Relaxed structures: SnC

One point defect at a time was put into SnC: C vacancy (site 4 of 4); Sn vacancy (site 1 of 4); Sn vacancy (site 4 of 4). The perfect cell has 48 atoms. Its lattice was held, and the atoms relaxed.

A neutral C vacancy (site 4 of 4) in SnC (P63mc), 48-atom cell, spin-polarized, relaxed in PBEsol:
{"group": "P31m", "cell": {"a": 6.162, "c": 23.252}, "sites": [["C", "1a", 0, 0, 0.2808], ["C", "1a", 0, 0, 0.6567], ["C", "2b", "1/3", "2/3", 0.0303], ["C", "2b", "1/3", "2/3", 0.2798], ["C", "2b", "1/3", "2/3", 0.6564], ["C", "3c", 0, 0.3317, 0.1544], ["C", "3c", 0, 0.3331, 0.5311], ["C", "3c", 0, 0.3341, 0.7823], ["C", "3c", 0, 0.6663, 0.4056], ["C", "3c", 0, 0.6686, 0.9076], ["Sn", "1a", 0, 0, 0.12], ["Sn", "1a", 0, 0, 0.3745], ["Sn", "1a", 0, 0, 0.7511], ["Sn", "2b", "1/3", "2/3", 0.1236], ["Sn", "2b", "1/3", "2/3", 0.374], ["Sn", "2b", "1/3", "2/3", 0.7507], ["Sn", "3c", 0, 0.3314, 0.2485], ["Sn", "3c", 0, 0.3332, 0.6252], ["Sn", "3c", 0, 0.3336, 0.8765], ["Sn", "3c", 0, 0.6664, 0.4997], ["Sn", "3c", 0, 0.6799, 0.0024]]}

A neutral Sn vacancy (site 4 of 4) in SnC (P63mc), 48-atom cell, spin-polarized, relaxed in PBEsol:
{"group": "P31m", "cell": {"a": 6.162, "c": 23.252}, "sites": [["C", "1a", 0, 0, 0.1466], ["C", "1a", 0, 0, 0.5321], ["C", "1a", 0, 0, 0.7812], ["C", "2b", "1/3", "2/3", 0.1549], ["C", "2b", "1/3", "2/3", 0.5318], ["C", "2b", "1/3", "2/3", 0.7814], ["C", "3c", 0, 0.3324, 0.4071], ["C", "3c", 0, 0.3331, 0.9059], ["C", "3c", 0, 0.6356, 0.2838], ["C", "3c", 0, 0.6654, 0.0304], ["C", "3c", 0, 0.6665, 0.6564], ["Sn", "1a", 0, 0, 0.6256], ["Sn", "1a", 0, 0, 0.8748], ["Sn", "2b", "1/3", "2/3", 0.2477], ["Sn", "2b", "1/3", "2/3", 0.6254], ["Sn", "2b", "1/3", "2/3", 0.8751], ["Sn", "3c", 0, 0.3323, 0.9997], ["Sn", "3c", 0, 0.333, 0.5007], ["Sn", "3c", 0, 0.6654, 0.1248], ["Sn", "3c", 0, 0.6665, 0.7502], ["Sn", "3c", 0, 0.6684, 0.3747]]}
